Relaxed structures: K2CdO2

Films of K2CdO2 with (010) faces were cut to different thicknesses. Each has the bulk's composition, and bare surfaces. The in-plane lattice was held at the bulk's, and all atoms relaxed.

K2CdO2 (Pbcn), relaxed in HSE06 (our DFT code):
{"group": "Pbcn", "cell": {"a": 10.039, "b": 6.207, "c": 6.191}, "sites": [["Cd", "4c", 0, 0.4642, 0.75], ["K", "8d", 0.1556, 0.1026, 0.3927], ["O", "8d", 0.0988, 0.3016, 0.0188]]}

K2CdO2 (Pbcn), relaxed in r2SCAN+D3(BJ)-ATM (our DFT code):
{"group": "Pbcn", "cell": {"a": 9.903, "b": 6.141, "c": 6.179}, "sites": [["Cd", "4c", 0, 0.4602, 0.75], ["K", "8d", 0.1553, 0.1011, 0.3906], ["O", "8d", 0.0996, 0.2999, 0.0214]]}

K2CdO2 (Pbcn), relaxed in LDA (SIESTA):
{"group": "Pbcn", "cell": {"a": 9.62, "b": 6.037, "c": 6.142}, "sites": [["Cd", "4c", 0, 0.4567, 0.75], ["K", "8d", 0.155, 0.0992, 0.3879], ["O", "8d", 0.0998, 0.297, 0.0236]]}

The (010) surface of K2CdO2 (Pbcn), 6.1 Å film, relaxed in HSE06 (our DFT code):
20
Lattice="6.194 0 0 0 10.0316 0 0 0 18.5303" pbc="T T F"
K 2.587 1.536 6.804
K 0.51 8.496 6.804
O 3.149 3.742 7.241
O 6.142 6.289 7.241
Cd 1.549 5.016 7.759
Cd 4.646 5.016 8.182
K 5.553 1.856 8.578
K 3.738 8.176 8.578
O 3.194 0.813 9.089
O 6.097 9.218 9.089
O 0.097 4.203 9.442
O 3 5.829 9.442
K 2.456 3.16 9.952
K 0.641 6.872 9.952
Cd 1.549 0 10.348
Cd 4.646 0 10.771
O 0.052 1.274 11.289
O 3.045 8.758 11.289
K 5.684 3.48 11.726
K 3.607 6.552 11.726

The (010) surface of K2CdO2 (Pbcn), 6.1 Å film, relaxed in PBEsol (our DFT code):
20
Lattice="6.1852 0 0 0 9.9109 0 0 0 18.5303" pbc="T T F"
K 2.545 1.532 6.793
K 0.547 8.379 6.793
O 3.155 3.697 7.298
O 6.122 6.214 7.298
Cd 1.546 4.955 7.801
Cd 4.639 4.955 8.268
K 5.525 1.857 8.544
K 3.753 8.053 8.544
O 3.204 0.795 9.031
O 6.073 9.116 9.031
O 0.112 4.161 9.499
O 2.981 5.75 9.499
K 2.432 3.098 9.986
K 0.66 6.813 9.986
Cd 1.546 0 10.263
Cd 4.639 0 10.729
O 0.063 1.258 11.232
O 3.03 8.652 11.232
K 5.638 3.423 11.737
K 3.64 6.487 11.737

The (010) surface of K2CdO2 (Pbcn), 6.1 Å film, relaxed in r2SCAN (our DFT code):
20
Lattice="6.1999 0 0 0 9.968 0 0 0 18.5303" pbc="T T F"
K 2.503 1.535 6.794
K 0.597 8.433 6.794
O 3.161 3.708 7.288
O 6.139 6.26 7.288
Cd 1.55 4.984 7.811
Cd 4.65 4.984 8.241
K 5.523 1.877 8.527
K 3.776 8.091 8.527
O 3.204 0.793 9.037
O 6.095 9.175 9.037
O 0.104 4.191 9.493
O 2.996 5.777 9.493
K 2.423 3.107 10.003
K 0.677 6.861 10.003
Cd 1.55 0 10.29
Cd 4.65 0 10.719
O 0.061 1.276 11.243
O 3.039 8.692 11.243
K 5.603 3.449 11.736
K 3.697 6.519 11.736

The (010) surface of K2CdO2 (Pbcn), 6.1 Å film, relaxed in r2SCAN+D3(BJ)-ATM (our DFT code):
20
Lattice="6.1759 0 0 0 9.9104 0 0 0 18.5303" pbc="T T F"
K 2.464 1.516 6.805
K 0.624 8.395 6.805
O 3.151 3.678 7.28
O 6.113 6.232 7.28
Cd 1.544 4.955 7.81
Cd 4.632 4.955 8.235
K 5.495 1.867 8.516
K 3.769 8.044 8.516
O 3.192 0.786 9.036
O 6.072 9.125 9.036
O 0.104 4.169 9.494
O 2.984 5.741 9.494
K 2.407 3.089 10.014
K 0.681 6.822 10.014
Cd 1.544 0 10.295
Cd 4.632 0 10.72
O 0.063 1.277 11.25
O 3.025 8.633 11.25
K 5.551 3.439 11.726
K 3.712 6.471 11.726

The (010) surface of K2CdO2 (Pbcn), 6.1 Å film, relaxed in LDA (SIESTA):
20
Lattice="6.1348 0 0 0 9.6524 0 0 0 18.5303" pbc="T T F"
K 2.449 1.436 6.877
K 0.618 8.217 6.877
O 3.135 3.56 7.296
O 6.068 6.093 7.296
Cd 1.534 4.826 7.775
Cd 4.601 4.826 8.239
K 5.46 1.794 8.544
K 3.743 7.859 8.544
O 3.189 0.774 9.066
O 6.013 8.879 9.066
O 0.121 4.052 9.465
O 2.946 5.6 9.465
K 2.392 3.033 9.986
K 0.675 6.62 9.986
Cd 1.534 0 10.291
Cd 4.601 0 10.756
O 0.067 1.266 11.234
O 3 8.386 11.234
K 5.517 3.391 11.653
K 3.686 6.262 11.653

The (010) surface of K2CdO2 (Pbcn), 9.2 Å film, relaxed in HSE06 (our DFT code):
30
Lattice="6.194 0 0 0 10.0316 0 0 0 21.5979" pbc="T T F"
O 3.118 3.61 7.265
O 6.173 6.422 7.265
Cd 1.549 5.016 7.593
K 1.521 1.777 7.719
K 1.576 8.255 7.719
K 4.776 1.843 7.946
Cd 4.646 5.016 7.898
K 4.516 8.188 7.946
O 0.089 3.774 8.923
O 3.008 6.258 8.923
O 3.09 0.749 9.405
O 0.007 9.282 9.405
K 2.625 3.435 10.145
K 0.472 6.597 10.145
Cd 1.549 0 10.789
Cd 4.646 0 10.809
K 5.723 3.435 11.453
K 3.569 6.597 11.453
O 6.187 0.749 12.193
O 3.104 9.282 12.193
O 3.186 3.774 12.675
O 6.105 6.258 12.675
K 1.679 1.843 13.652
Cd 1.549 5.016 13.7
K 1.418 8.188 13.652
K 4.618 1.777 13.879
K 4.673 8.255 13.879
Cd 4.646 5.016 14.005
O 0.021 3.61 14.333
O 3.076 6.422 14.333

The (010) surface of K2CdO2 (Pbcn), 9.2 Å film, relaxed in PBEsol (our DFT code):
30
Lattice="6.1852 0 0 0 9.9109 0 0 0 21.5979" pbc="T T F"
O 3.112 3.55 7.324
O 6.165 6.361 7.324
Cd 1.546 4.955 7.616
K 1.503 1.742 7.747
K 1.59 8.169 7.747
K 4.772 1.808 7.965
Cd 4.639 4.955 7.963
K 4.506 8.103 7.965
O 0.099 3.707 8.953
O 2.994 6.204 8.953
O 3.084 0.698 9.38
O 0.008 9.213 9.38
K 2.602 3.378 10.148
K 0.49 6.533 10.148
Cd 1.546 0 10.791
Cd 4.639 0 10.807
K 5.695 3.378 11.45
K 3.583 6.533 11.45
O 6.177 0.698 12.218
O 3.101 9.213 12.218
O 3.191 3.707 12.645
O 6.087 6.204 12.645
K 1.68 1.808 13.633
Cd 1.546 4.955 13.635
K 1.413 8.103 13.633
K 4.595 1.742 13.851
K 4.683 8.169 13.851
Cd 4.639 4.955 13.982
O 0.02 3.55 14.274
O 3.073 6.361 14.274

The (010) surface of K2CdO2 (Pbcn), 9.2 Å film, relaxed in r2SCAN (our DFT code):
30
Lattice="6.1999 0 0 0 9.968 0 0 0 21.5979" pbc="T T F"
O 3.118 3.57 7.302
O 6.182 6.398 7.302
Cd 1.55 4.984 7.598
K 1.498 1.74 7.735
K 1.602 8.228 7.735
K 4.788 1.807 7.943
Cd 4.65 4.984 7.937
K 4.512 8.161 7.943
O 0.095 3.739 8.946
O 3.005 6.229 8.946
O 3.092 0.673 9.362
O 0.008 9.295 9.362
K 2.629 3.4 10.131
K 0.471 6.568 10.131
Cd 1.55 0 10.793
Cd 4.65 0 10.805
K 5.728 3.4 11.467
K 3.571 6.568 11.467
O 6.192 0.673 12.236
O 3.108 9.295 12.236
O 3.195 3.739 12.652
O 6.105 6.229 12.652
K 1.688 1.807 13.655
Cd 1.55 4.984 13.661
K 1.412 8.161 13.655
K 4.598 1.74 13.863
K 4.702 8.228 13.863
Cd 4.65 4.984 14
O 0.018 3.57 14.296
O 3.082 6.398 14.296

The (010) surface of K2CdO2 (Pbcn), 9.2 Å film, relaxed in r2SCAN+D3(BJ)-ATM (our DFT code):
30
Lattice="6.1759 0 0 0 9.9104 0 0 0 21.5979" pbc="T T F"
O 3.108 3.542 7.303
O 6.156 6.368 7.303
Cd 1.544 4.955 7.598
K 1.49 1.717 7.738
K 1.598 8.194 7.738
K 4.775 1.785 7.948
K 4.488 8.125 7.948
Cd 4.632 4.955 7.952
O 0.097 3.714 8.959
O 2.991 6.196 8.959
O 3.08 0.646 9.351
O 0.008 9.264 9.351
K 2.618 3.379 10.128
K 0.47 6.532 10.128
Cd 1.544 0 10.793
Cd 4.632 0 10.805
K 5.706 3.379 11.47
K 3.557 6.532 11.47
O 6.168 0.646 12.247
O 3.096 9.264 12.247
O 3.185 3.714 12.639
O 6.079 6.196 12.639
K 1.688 1.785 13.65
Cd 1.544 4.955 13.646
K 1.4 8.125 13.65
K 4.578 1.717 13.86
K 4.686 8.194 13.86
Cd 4.632 4.955 14
O 0.02 3.542 14.294
O 3.068 6.368 14.294

The (010) surface of K2CdO2 (Pbcn), 9.2 Å film, relaxed in LDA (SIESTA):
30
Lattice="6.1348 0 0 0 9.6524 0 0 0 21.5979" pbc="T T F"
O 3.089 3.423 7.395
O 6.114 6.229 7.395
Cd 1.534 4.826 7.664
K 1.464 1.656 7.804
K 1.604 7.997 7.804
K 4.753 1.721 7.988
Cd 4.601 4.826 8.044
K 4.45 7.932 7.988
O 0.107 3.591 9.006
O 2.961 6.061 9.006
O 3.061 0.61 9.351
O 0.006 9.043 9.351
K 2.59 3.269 10.143
K 0.478 6.384 10.143
Cd 1.534 0 10.792
Cd 4.601 0 10.806
K 5.657 3.269 11.455
K 3.545 6.384 11.455
O 6.129 0.61 12.247
O 3.073 9.043 12.247
O 3.174 3.591 12.592
O 6.028 6.061 12.592
K 1.685 1.721 13.61
Cd 1.534 4.826 13.554
K 1.382 7.932 13.61
K 4.531 1.656 13.794
K 4.671 7.997 13.794
Cd 4.601 4.826 13.934
O 0.021 3.423 14.203
O 3.046 6.229 14.203

The (010) surface of K2CdO2 (Pbcn), 12.3 Å film, relaxed in HSE06 (our DFT code):
40
Lattice="6.194 0 0 0 10.0316 0 0 0 24.6656" pbc="T T F"
O 3.12 3.609 7.162
O 6.171 6.423 7.162
Cd 1.549 5.016 7.454
K 1.548 1.799 7.695
K 1.549 8.232 7.695
Cd 4.646 5.016 7.806
K 4.778 1.862 7.931
K 4.513 8.17 7.931
O 0.096 3.792 8.829
O 3.001 6.24 8.829
O 3.123 0.878 9.473
O 6.168 9.154 9.473
K 2.561 3.561 10.087
K 0.536 6.47 10.087
Cd 1.549 0 10.701
Cd 4.646 0 10.879
K 5.637 3.381 11.384
K 3.654 6.651 11.384
O 0.064 0.918 12.094
O 3.033 9.114 12.094
O 3.161 4.098 12.572
O 6.13 5.933 12.572
K 2.54 1.635 13.282
K 0.557 8.397 13.282
Cd 1.549 5.016 13.787
Cd 4.646 5.016 13.965
K 5.658 1.455 14.578
K 3.633 8.577 14.578
O 0.026 4.138 15.193
O 3.071 5.894 15.193
O 3.193 1.224 15.836
O 6.098 8.808 15.836
K 1.681 3.154 16.734
K 1.416 6.878 16.734
Cd 1.549 0 16.86
K 4.645 3.216 16.97
K 4.646 6.815 16.97
Cd 4.646 0 17.212
O 0.023 1.407 17.504
O 3.074 8.625 17.504

The (010) surface of K2CdO2 (Pbcn), 12.3 Å film, relaxed in PBEsol (our DFT code):
40
Lattice="6.1852 0 0 0 9.9109 0 0 0 24.6656" pbc="T T F"
O 3.116 3.551 7.236
O 6.162 6.36 7.236
Cd 1.546 4.955 7.497
K 1.537 1.762 7.73
K 1.555 8.149 7.73
Cd 4.639 4.955 7.891
K 4.783 1.827 7.964
K 4.494 8.084 7.964
O 0.106 3.729 8.879
O 2.986 6.182 8.879
O 3.124 0.839 9.46
O 6.154 9.072 9.46
K 2.535 3.496 10.108
K 0.558 6.415 10.108
Cd 1.546 0 10.703
Cd 4.639 0 10.896
K 5.607 3.342 11.391
K 3.671 6.569 11.391
O 0.072 0.901 12.112
O 3.021 9.01 12.112
O 3.164 4.054 12.554
O 6.114 5.857 12.554
K 2.515 1.614 13.275
K 0.578 8.297 13.275
Cd 1.546 4.955 13.77
Cd 4.639 4.955 13.962
K 5.627 1.459 14.557
K 3.65 8.451 14.557
O 0.031 4.116 15.206
O 3.061 5.795 15.206
O 3.199 1.227 15.787
O 6.079 8.684 15.787
K 1.691 3.129 16.701
K 1.402 6.782 16.701
Cd 1.546 0 16.775
K 4.63 3.194 16.935
K 4.648 6.717 16.935
Cd 4.639 0 17.169
O 0.023 1.404 17.43
O 3.069 8.506 17.43

The (010) surface of K2CdO2 (Pbcn), 12.3 Å film, relaxed in r2SCAN (our DFT code):
40
Lattice="6.1999 0 0 0 9.968 0 0 0 24.6656" pbc="T T F"
O 3.123 3.569 7.199
O 6.177 6.399 7.199
Cd 1.55 4.984 7.465
K 1.536 1.762 7.705
K 1.564 8.206 7.705
Cd 4.65 4.984 7.848
K 4.799 1.826 7.934
K 4.501 8.142 7.934
O 0.104 3.758 8.851
O 2.996 6.21 8.851
O 3.13 0.828 9.444
O 6.17 9.14 9.444
K 2.552 3.513 10.084
K 0.548 6.455 10.084
Cd 1.55 0 10.704
Cd 4.65 0 10.888
K 5.632 3.368 11.382
K 3.668 6.6 11.382
O 0.07 0.911 12.111
O 3.03 9.057 12.111
O 3.17 4.073 12.554
O 6.13 5.895 12.554
K 2.532 1.616 13.284
K 0.568 8.352 13.284
Cd 1.55 4.984 13.777
Cd 4.65 4.984 13.962
K 5.652 1.471 14.581
K 3.648 8.497 14.581
O 0.03 4.156 15.222
O 3.07 5.812 15.222
O 3.204 1.226 15.815
O 6.096 8.742 15.815
K 1.699 3.158 16.731
K 1.401 6.81 16.731
Cd 1.55 0 16.818
K 4.636 3.222 16.961
K 4.664 6.746 16.961
Cd 4.65 0 17.201
O 0.023 1.415 17.466
O 3.077 8.553 17.466

The (010) surface of K2CdO2 (Pbcn), 12.3 Å film, relaxed in r2SCAN+D3(BJ)-ATM (our DFT code):
40
Lattice="6.1759 0 0 0 9.9104 0 0 0 24.6656" pbc="T T F"
O 3.112 3.539 7.205
O 6.152 6.371 7.205
Cd 1.544 4.955 7.469
K 1.528 1.739 7.713
K 1.56 8.172 7.713
K 4.786 1.803 7.944
Cd 4.632 4.955 7.864
K 4.477 8.107 7.944
O 0.106 3.732 8.863
O 2.982 6.179 8.863
O 3.119 0.813 9.445
O 6.144 9.097 9.445
K 2.542 3.487 10.086
K 0.546 6.423 10.086
Cd 1.544 0 10.713
Cd 4.632 0 10.899
K 5.609 3.351 11.381
K 3.654 6.559 11.381
O 0.071 0.91 12.121
O 3.017 9 12.121
O 3.158 4.045 12.545
O 6.105 5.865 12.545
K 2.522 1.604 13.284
K 0.566 8.307 13.284
Cd 1.544 4.955 13.767
Cd 4.632 4.955 13.953
K 5.63 1.468 14.579
K 3.634 8.442 14.579
O 0.032 4.142 15.22
O 3.056 5.768 15.22
O 3.194 1.223 15.802
O 6.07 8.687 15.802
K 1.698 3.152 16.722
K 1.389 6.758 16.722
Cd 1.544 0 16.801
K 4.615 3.217 16.952
K 4.648 6.694 16.952
Cd 4.632 0 17.197
O 0.024 1.416 17.46
O 3.064 8.495 17.46

The (010) surface of K2CdO2 (Pbcn), 12.3 Å film, relaxed in LDA (SIESTA):
40
Lattice="6.1348 0 0 0 9.6524 0 0 0 24.6656" pbc="T T F"
O 3.095 3.42 7.327
O 6.107 6.233 7.327
Cd 1.534 4.826 7.564
K 1.51 1.671 7.801
K 1.557 7.982 7.801
K 4.772 1.73 8.019
Cd 4.601 4.826 7.978
K 4.43 7.922 8.019
O 0.118 3.611 8.938
O 2.95 6.042 8.938
O 3.107 0.77 9.468
O 6.096 8.883 9.468
K 2.512 3.368 10.125
K 0.555 6.285 10.125
Cd 1.534 0 10.734
Cd 4.601 0 10.943
K 5.557 3.267 11.381
K 3.646 6.386 11.381
O 0.081 0.889 12.147
O 2.986 8.763 12.147
O 3.149 3.937 12.519
O 6.054 5.716 12.519
K 2.489 1.559 13.285
K 0.578 8.093 13.285
Cd 1.534 4.826 13.722
Cd 4.601 4.826 13.931
K 5.58 1.459 14.541
K 3.622 8.194 14.541
O 0.039 4.057 15.197
O 3.028 5.596 15.197
O 3.185 1.216 15.728
O 6.017 8.437 15.728
K 1.705 3.096 16.646
K 1.363 6.556 16.646
Cd 1.534 0 16.687
K 4.578 3.155 16.865
K 4.625 6.497 16.865
Cd 4.601 0 17.101
O 0.028 1.407 17.339
O 3.04 8.246 17.339
